Relaxed structures: TaNbP2

In strained TaNbP2, one P atom in 18 (next to 4 Nb and 2 Ta) was replaced by S or Ge. All runs used one cell of 36 atoms, in which the atoms and the lattice normal to the strained plane relaxed.

TaNbP2 (Imm2), under +0.5% of biaxial strain in the (010) plane ({100} on the underlying tetragonal axes), relaxed in LDA (Quantum ESPRESSO):
{"group": "Imm2", "cell": {"a": 3.283, "b": 3.311, "c": 11.305}, "sites": [["Nb", "2b", 0, 0.5, 0.7501], ["P", "2a", 0, 0, 0.9173], ["P", "2b", 0, 0.5, 0.1671], ["Ta", "2a", 0, 0, 0.5002]]}

S substituting for P (next to 4 Nb and 2 Ta) in TaNbP2 (Imm2), under +0.5% of biaxial strain in the (010) plane ({100} on the underlying tetragonal axes), 1 in 18, relaxed in LDA (Quantum ESPRESSO):
{"group": "Imm2", "cell": {"a": 9.826, "b": 9.932, "c": 11.305}, "sites": [["Nb", "2a", 0, 0, 0.2501], ["Nb", "4c", 0.1669, 0.5, 0.7496], ["Nb", "4d", 0, 0.3334, 0.2497], ["Nb", "8e", 0.1662, 0.1664, 0.7498], ["P", "2b", 0, 0.5, 0.0828], ["P", "4c", 0.1666, 0.5, 0.3328], ["P", "4c", 0.167, 0, 0.5821], ["P", "4d", 0, 0.1664, 0.0832], ["P", "4d", 0, 0.3341, 0.8327], ["P", "8e", 0.1669, 0.167, 0.3328], ["P", "8e", 0.1671, 0.3334, 0.5829], ["S", "2a", 0, 0, 0.8329], ["Ta", "2b", 0, 0.5, 0.5002], ["Ta", "4c", 0.1664, 0, 0.9997], ["Ta", "4d", 0, 0.1669, 0.5], ["Ta", "8e", 0.1665, 0.3332, 0.9999]]}

Ge substituting for P (next to 4 Nb and 2 Ta) in TaNbP2 (Imm2), under +0.5% of biaxial strain in the (010) plane ({100} on the underlying tetragonal axes), 1 in 18, relaxed in LDA (Quantum ESPRESSO):
{"group": "Imm2", "cell": {"a": 9.896, "b": 9.932, "c": 11.305}, "sites": [["Ge", "2a", 0, 0, 0.8319], ["Nb", "2a", 0, 0, 0.2497], ["Nb", "4c", 0.1662, 0.5, 0.7501], ["Nb", "4d", 0, 0.3333, 0.2501], ["Nb", "8e", 0.1705, 0.1696, 0.7489], ["P", "2b", 0, 0.5, 0.0824], ["P", "4c", 0.1669, 0.5, 0.3328], ["P", "4c", 0.1672, 0, 0.5839], ["P", "4d", 0, 0.1658, 0.0819], ["P", "4d", 0, 0.3316, 0.8322], ["P", "8e", 0.1656, 0.3332, 0.5823], ["P", "8e", 0.1659, 0.1655, 0.3332], ["Ta", "2b", 0, 0.5, 0.4992], ["Ta", "4c", 0.1698, 0, 0.0026], ["Ta", "4d", 0, 0.1658, 0.5002], ["Ta", "8e", 0.1665, 0.3331, 0.9997]]}
